Crystal record: Fe3As (Pm-3n)

Fe3As was modelled from Fe3As (Pm-3m) by relaxing it anew from a structure of space group Pm-3n.

Method
We optimised the atoms and lattice with plane-wave r2SCAN in our DFT code, keeping the symmetry. For comparison we relaxed it with the hybrid HSE06 (our DFT code), PBEsol (our DFT code) and the machine-learned potential MACE-MPA-0.

Computing times, on virtual CPUs of a shared AMD EPYC server
Method | k-points | One run
r2SCAN (our DFT code) | 7×7×7 | 42 s on 1 CPU
r2SCAN (VASP) | 7×7×7 | not given
PBEsol (our DFT code) | 7×7×7 | 32 s on 1 CPU
r2SCAN+SOC (VASP) | 7×7×7 | not given
revTPSS (VASP) | 7×7×7 | not given
HSE06 (our DFT code) | 6×6×6 | 50 s on 8 CPUs
RPA@PBEsol (VASP) | n/a | not given
MACE-MPA-0 | n/a | under 1 s on 1 CPU
PBEsol+DMFT (w2dynamics) | 12×12×12 | not given
One run is the wall time to compute the 8-atom cell from scratch, at fixed geometry with those k-points, plus any analysis of its bands, orbitals and charges, which differs between methods. The RPA's time for a cell covers about twenty starts of its program, on the primitive cell and several k-meshes, which count as one run. DMFT's k-points and times are for primitive cells, which can have fewer atoms, and one run covers its bands and all the iterations of its loop.

r2SCAN tends to overstate a metal's moments. HSE06 tends to make a metal's bands too wide and its moments too large, so a GGA is often nearer to measurement. The density of states is a broadened average over interpolated bands, and can be 20% or more from the value at the Fermi level itself. The spins were started parallel, and another order may lie lower.

Properties
Property | r2SCAN | HSE06 | PBEsol | MACE-MPA-0
Formation energy (eV/atom) | −0.031 | −0.149 | −0.076 | −0.015
Spin moment per atom (μB) | 1.99 | 2.26 | 1.67 | n/a
Volume per atom (Å³) | 12.37 | 13.13 | 11.63 | 12.15
Bulk modulus (GPa) | 140 | n/a | 192 | 193
Density of states at E_F (states/eV per atom) | 0.56 | 0.17 | 0.67 | n/a
Shear modulus (GPa) | 67 | n/a | 86 | 56
Debye temperature from elasticity (K) | 412 | n/a | 464 | 380
Highest phonon at Γ (cm⁻¹) | n/a | n/a | 378 | 298

It has no band gap in r2SCAN, and the states at the Fermi level are mainly Fe d. It has none in HSE06 either. Dynamical mean-field theory (PBEsol+DMFT in w2dynamics; U = 6.6 eV and J = 0.82 eV on Fe d; a static U of 2 eV on As p) describes the paramagnet at 600 K. Such results depend on U and J, and some true Mott insulators stay metals. The paramagnet is a metal whose quasiparticles are damped, so its mass enhancement is rough. It has a mass enhancement of 4.4 and unscreened d moments of up to 1.8 μB.

Stability
At 0 K, PBEsol finds no imaginary vibration at the zone centre, though HSE06 finds almost no stiffness against one strain. In r2SCAN another structure, of space group Pm-3m, lies 28 meV/atom lower. The RPA's numerical error is about 5 meV per atom in a crystal with a clear gap and 15 in one without (40 in a magnetic metal), or at times three times that, so it doesn't resolve smaller differences. Its formation energies count from magnetic elements whose own energies can be 0.1 to 0.2 eV per atom off. In RPA@PBEsol (VASP), at the r2SCAN geometry and so with some strain energy, this crystal's formation energy from the elements is −0.095 eV/atom, and another structure, of space group Pm-3m, lies 12 meV/atom higher.

Structure
data_Fe3As
_symmetry_space_group_name_H-M 'Pm-3n'
_symmetry_Int_Tables_number 223
_cell_length_a 4.625
_cell_length_b 4.625
_cell_length_c 4.625
_cell_angle_alpha 90
_cell_angle_beta 90
_cell_angle_gamma 90
loop_
_atom_site_label
_atom_site_fract_x
_atom_site_fract_y
_atom_site_fract_z
Fe1 0 0.5 0.25
As1 0 0 0